Relaxed structures: HfGeO4

One point defect at a time was put into HfGeO4: Ge-on-Hf antisite; O interstitial. The perfect cell has 24 atoms. Its lattice was held, and the atoms relaxed.

A neutral O interstitial in HfGeO4 (I41/a), 24-atom cell, relaxed in PBEsol (VASP):
25
Lattice="-2.4214 2.4214 5.2183 2.4214 -2.4214 5.2183 4.8428 4.8428 0" pbc="T T T"
Ge 4.833 4.727 0.122
O 3.863 3.329 1.628
O 0.78 1.435 1.892
O 2.107 1.986 2.033
Hf 2.407 -0.006 2.616
Hf 2.444 4.661 2.577
O 4.056 1.019 3.484
O 5.762 3.643 3.519
O 0.849 3.688 3.49
O -0.92 0.94 3.566
O 3.309 3.571 4.283
O 1.609 0.977 4.4
Ge 2.486 2.292 5.205
Hf 4.844 4.748 5.237
Hf 0.162 4.813 5.203
O 1.229 3.185 6.048
O 3.8 1.476 6.053
O -0.999 1.579 6.083
O 5.925 3.193 6.084
O 1.047 0.812 6.994
O 3.772 3.892 6.952
Ge 2.523 4.745 7.88
Ge 2.077 0.071 8.188
O 4.024 3.508 9.529
O 0.968 1.093 9.562
